Relaxed structures: MnTe

In MnTe at 1 GPa, every Mn atom was replaced by Co, Zn, Cd or Pt. Each began in the structure of MnTe, and the atoms and the lattice relaxed at 1 GPa within its symmetry.

CoTe (P63/mmc), at 1 GPa, relaxed in PBEsol (VASP):
{"group": "P6_3/mmc", "cell": {"a": 3.843, "c": 5.188}, "sites": [["Co", "2a", 0, 0, 0], ["Te", "2d", "1/3", "2/3", 0.75]]}

ZnTe (P63/mmc), at 1 GPa, relaxed in PBEsol (VASP):
{"group": "P6_3/mmc", "cell": {"a": 3.978, "c": 6.578}, "sites": [["Te", "2d", "1/3", "2/3", 0.75], ["Zn", "2a", 0, 0, 0]]}

CdTe (P63/mmc), at 1 GPa, relaxed in PBEsol (VASP):
{"group": "P6_3/mmc", "cell": {"a": 4.217, "c": 7.003}, "sites": [["Cd", "2a", 0, 0, 0], ["Te", "2d", "1/3", "2/3", 0.75]]}

PtTe (P63/mmc), at 1 GPa, relaxed in PBEsol (VASP):
{"group": "P6_3/mmc", "cell": {"a": 4.212, "c": 5.522}, "sites": [["Pt", "2a", 0, 0, 0], ["Te", "2d", "1/3", "2/3", 0.75]]}
